Crystal record: Ta5Nb3Se4 (I4mm)

Ta5Nb3Se4 was built from Ta2Se (P4/nmm) by replacing 37.5% of the Ta by Nb in an ordered pattern.

We optimised the atoms and lattice with plane-wave r2SCAN+D3(BJ) in our DFT code, keeping the symmetry. For comparison we relaxed it with rVV10 (our DFT code) and BEEF-vdW (VASP).

Computing times, on virtual CPUs of a shared AMD EPYC server
Method | k-points | One run
r2SCAN+D3(BJ) (our DFT code) | 6×6×6 | 92 s on 1 CPU
rVV10 (our DFT code) | 6×6×6 | 73 s on 1 CPU
BEEF-vdW (VASP) | 6×6×6 | not given
One run is the wall time to compute the 12-atom cell from scratch, at fixed geometry with those k-points, plus any analysis of its bands, orbitals and charges, which differs between methods.

BEEF-vdW is a GGA with nonlocal correlation for dispersion forces, fitted with surface chemistry in mind. The density of states is a broadened average over interpolated bands, and can be 20% or more from the value at the Fermi level itself.

The crystal is tetragonal (I4mm). Its primitive cell in extended XYZ format, in Å:
12
Lattice="-3.3692 3.3692 0 -3.3692 -3.3692 0 3.3692 0 9.8643" pbc="T T T"
Se -5.054 0 3.592
Se -1.685 0 3.592
Se 0 1.685 6.284
Se 0 -1.685 6.278
Ta -5.054 0 0.766
Ta -1.685 0 0.766
Ta 0 1.685 9.108
Ta 0 -1.685 9.099
Ta -3.369 1.685 2.406
Nb 1.685 0 7.438
Nb -1.685 0 7.438
Nb -3.369 -1.685 2.421

Formation energy (eV/atom): r2SCAN+D3(BJ) gives −0.600, rVV10 gives −0.456, BEEF-vdW gives −0.483
Volume per atom (Å³): r2SCAN+D3(BJ) gives 18.66, rVV10 gives 19.73, BEEF-vdW gives 19.75
Bulk modulus (GPa): rVV10 gives 77
Density of states within 0.4 eV of E_F (states/eV per atom): r2SCAN+D3(BJ) gives 0.53, rVV10 gives 0.62, BEEF-vdW gives 0.61
Shear modulus (GPa): rVV10 gives 44

It has no band gap in r2SCAN+D3(BJ), and the states at the Fermi level are mainly Nb d and Ta d.

At 0 K, r2SCAN+D3(BJ) finds no imaginary vibration at the zone centre. Its r2SCAN+D3(BJ) energy of mixing from Ta2Se and Nb2Se in the P4/nmm structure is −30 meV/atom.